Relaxed structures: TiS

In TiS, one Ti atom in 18 was replaced by Sc, Cr or Pt. All runs used one cell of 36 atoms, in which the atoms and the lattice relaxed.

Sc substituting for Ti in TiS (P63/mmc), 1 in 18, relaxed in r2SCAN:
{"group": "R-3m", "cell": {"a": 9.851, "c": 19.28}, "sites": [["S", "18h", 0.1065, 0.5533, 0.5823], ["S", "18h", 0.1107, 0.2215, 0.5838], ["S", "18h", 0.1111, 0.5556, 0.916], ["Sc", "3a", 0, 0, 0], ["Ti", "3b", 0, 0, 0.5], ["Ti", "6c", 0, 0, 0.1663], ["Ti", "6c", 0, 0, 0.3324], ["Ti", "18f", 0, 0.3377, 0], ["Ti", "18g", 0, 0.3299, 0.5]]}

Sc substituting for Ti in TiS (P63/mmc), 1 in 18, relaxed in PBEsol:
{"group": "R-3m", "cell": {"a": 9.663, "c": 19.264}, "sites": [["S", "18h", 0.1068, 0.5534, 0.5822], ["S", "18h", 0.1109, 0.2217, 0.5837], ["S", "18h", 0.1111, 0.5556, 0.9162], ["Sc", "3a", 0, 0, 0], ["Ti", "3b", 0, 0, 0.5], ["Ti", "6c", 0, 0, 0.1664], ["Ti", "6c", 0, 0, 0.3327], ["Ti", "18f", 0, 0.3363, 0], ["Ti", "18g", 0, 0.3309, 0.5]]}

Sc substituting for Ti in TiS (P63/mmc), 1 in 18, relaxed in r2SCAN+rVV10:
{"group": "R-3m", "cell": {"a": 9.812, "c": 19.262}, "sites": [["S", "18h", 0.1065, 0.5533, 0.5823], ["S", "18h", 0.1107, 0.2215, 0.5838], ["S", "18h", 0.1111, 0.2222, 0.2493], ["Sc", "3a", 0, 0, 0], ["Ti", "3b", 0, 0, 0.5], ["Ti", "6c", 0, 0, 0.1663], ["Ti", "6c", 0, 0, 0.3325], ["Ti", "18f", 0, 0.3375, 0], ["Ti", "18g", 0, 0.3301, 0.5]]}

Sc substituting for Ti in TiS (P63/mmc), 1 in 18, relaxed in HSE06:
{"group": "R-3m", "cell": {"a": 9.682, "c": 19.401}, "sites": [["S", "18h", 0.1069, 0.5534, 0.582], ["S", "18h", 0.1109, 0.2219, 0.5838], ["S", "18h", 0.1111, 0.5555, 0.9163], ["Sc", "3a", 0, 0, 0], ["Ti", "3b", 0, 0, 0.5], ["Ti", "6c", 0, 0, 0.1666], ["Ti", "6c", 0, 0, 0.3327], ["Ti", "18f", 0, 0.3361, 0], ["Ti", "18g", 0, 0.3298, 0.5]]}

Cr substituting for Ti in TiS (P63/mmc), 1 in 18, spin-polarized, relaxed in r2SCAN (doubtful: the cells may be in different spin or electronic states, so their differences needn't come from the stated change):
{"group": "R-3m", "cell": {"a": 9.959, "c": 19.034}, "sites": [["Cr", "3a", 0, 0, 0], ["S", "18h", 0.108, 0.554, 0.5835], ["S", "18h", 0.1109, 0.2218, 0.5834], ["S", "18h", 0.111, 0.222, 0.2489], ["Ti", "3b", 0, 0, 0.5], ["Ti", "6c", 0, 0, 0.1646], ["Ti", "6c", 0, 0, 0.3326], ["Ti", "18f", 0, 0.3388, 0], ["Ti", "18g", 0, 0.3336, 0.5]]}

Cr substituting for Ti in TiS (P63/mmc), 1 in 18, spin-polarized, relaxed in PBEsol:
{"group": "R-3m", "cell": {"a": 9.619, "c": 19.091}, "sites": [["Cr", "3a", 0, 0, 0], ["S", "18h", 0.1099, 0.2199, 0.9177], ["S", "18h", 0.111, 0.222, 0.2499], ["S", "18h", 0.1111, 0.5555, 0.2499], ["Ti", "3b", 0, 0, 0.5], ["Ti", "6c", 0, 0, 0.1658], ["Ti", "6c", 0, 0, 0.3337], ["Ti", "18f", 0, 0.3331, 0], ["Ti", "18g", 0, 0.3356, 0.5]]}

Cr substituting for Ti in TiS (P63/mmc), 1 in 18, spin-polarized, relaxed in r2SCAN+rVV10 (doubtful: the cells may be in different spin or electronic states, so their differences needn't come from the stated change):
{"group": "R-3m", "cell": {"a": 9.887, "c": 19.044}, "sites": [["Cr", "3a", 0, 0, 0], ["S", "18h", 0.1082, 0.5541, 0.5836], ["S", "18h", 0.1109, 0.2218, 0.5834], ["S", "18h", 0.1109, 0.2218, 0.2489], ["Ti", "3b", 0, 0, 0.5], ["Ti", "6c", 0, 0, 0.1645], ["Ti", "6c", 0, 0, 0.3327], ["Ti", "18f", 0, 0.3387, 0], ["Ti", "18g", 0, 0.3336, 0.5]]}

Pt substituting for Ti in TiS (P63/mmc), 1 in 18, relaxed in r2SCAN:
36
Lattice="-4.9621 -2.8778 6.3547 0.0035 5.758 6.3583 -4.9502 2.8669 -6.3505" pbc="T T T"
Ti -4.948 2.887 -3.295
S -4.947 6.576 -1.748
S -8.223 1.008 -1.566
S -4.952 0.994 -1.624
S -1.694 1.02 -1.577
S -6.597 3.846 -1.627
S -3.313 3.848 -1.628
Ti -6.472 -0.007 0.002
Ti -4.953 2.921 -0.031
Ti -1.73 3.01 0.003
Ti -3.274 5.684 0.006
Pt -5.045 8.004 0.039
S -6.574 1.93 1.556
S -3.338 1.932 1.561
S -4.956 4.792 1.619
Ti -8.234 2.852 3.145
Ti -1.665 2.864 3.14
Ti -6.604 0.021 3.189
Ti -3.331 0.027 3.198
Ti -4.965 2.854 3.18
Ti -6.638 5.79 3.208
Ti -3.267 5.815 3.194
S -4.965 1.008 4.806
S -6.599 3.833 4.78
S -3.314 3.842 4.764
Ti -3.236 0.138 6.356
Ti -1.699 2.807 6.36
Ti -4.949 2.914 6.392
Ti -3.418 5.748 6.361
S -4.959 -0.895 7.914
S -6.606 1.95 7.979
S -3.312 1.948 7.983
S -8.167 4.774 7.987
S -4.956 4.796 7.995
S -1.767 4.767 8.03
Ti -4.962 2.911 9.651

Pt substituting for Ti in TiS (P63/mmc), 1 in 18, relaxed in PBEsol:
36
Lattice="-4.8571 -2.8117 6.3654 0.0046 5.6179 6.3664 -4.8468 2.8005 -6.3625" pbc="T T T"
Ti -4.849 2.809 -3.263
S -4.845 6.437 -1.691
S -4.848 0.945 -1.605
S -8.051 0.968 -1.603
S -1.666 0.984 -1.624
S -6.465 3.748 -1.611
S -3.233 3.751 -1.612
Ti -6.408 -0.003 0.002
Ti -3.273 -0.002 0.001
Ti -4.848 2.823 -0.024
Ti -3.218 5.588 0
Pt -4.983 8.077 0.004
S -6.446 1.881 1.563
S -3.251 1.882 1.567
S -4.849 4.674 1.588
Ti -6.461 0.018 3.185
Ti -3.256 0.021 3.196
Ti -8.064 2.797 3.167
Ti -4.855 2.804 3.183
Ti -1.627 2.807 3.163
Ti -6.47 5.613 3.202
Ti -3.224 5.633 3.187
S -4.857 0.966 4.803
S -6.458 3.738 4.796
S -3.242 3.745 4.782
Ti -6.511 0.064 6.365
Ti -3.197 0.078 6.365
Ti -4.847 2.822 6.391
Ti -1.64 2.777 6.365
S -4.85 -0.885 7.966
S -6.469 1.883 7.973
S -3.235 1.884 7.977
S -1.711 4.637 8.046
S -8.017 4.653 8.004
S -4.849 4.685 7.979
Ti -4.854 2.814 9.631

Pt substituting for Ti in TiS (P63/mmc), 1 in 18, relaxed in r2SCAN+rVV10:
36
Lattice="-4.9371 -2.8612 6.3486 0.0018 5.7311 6.3539 -4.9311 2.8556 -6.3466" pbc="T T T"
Ti -4.933 2.873 -3.287
S -4.932 6.545 -1.737
S -8.19 1.005 -1.57
S -4.934 0.989 -1.62
S -1.686 1.012 -1.577
S -6.572 3.829 -1.625
S -3.3 3.831 -1.625
Ti -6.463 -0.004 0.002
Ti -4.935 2.906 -0.03
Ti -1.718 2.988 0.003
Ti -3.264 5.667 0.005
Pt -4.992 8.006 0.03
S -6.549 1.924 1.556
S -3.323 1.925 1.558
S -4.936 4.774 1.612
Ti -8.201 2.847 3.142
Ti -1.665 2.853 3.14
Ti -6.57 0.026 3.187
Ti -3.314 0.028 3.192
Ti -4.94 2.849 3.177
Ti -6.606 5.764 3.201
Ti -3.262 5.777 3.193
S -4.941 1.004 4.8
S -6.572 3.821 4.774
S -3.3 3.826 4.765
Ti -3.226 0.13 6.35
Ti -1.683 2.805 6.352
Ti -4.933 2.901 6.384
Ti -3.397 5.726 6.356
S -4.938 -0.892 7.909
S -6.578 1.941 7.97
S -3.298 1.94 7.972
S -1.753 4.748 8.015
S -8.132 4.753 7.99
S -4.936 4.776 7.985
Ti -4.939 2.894 9.639
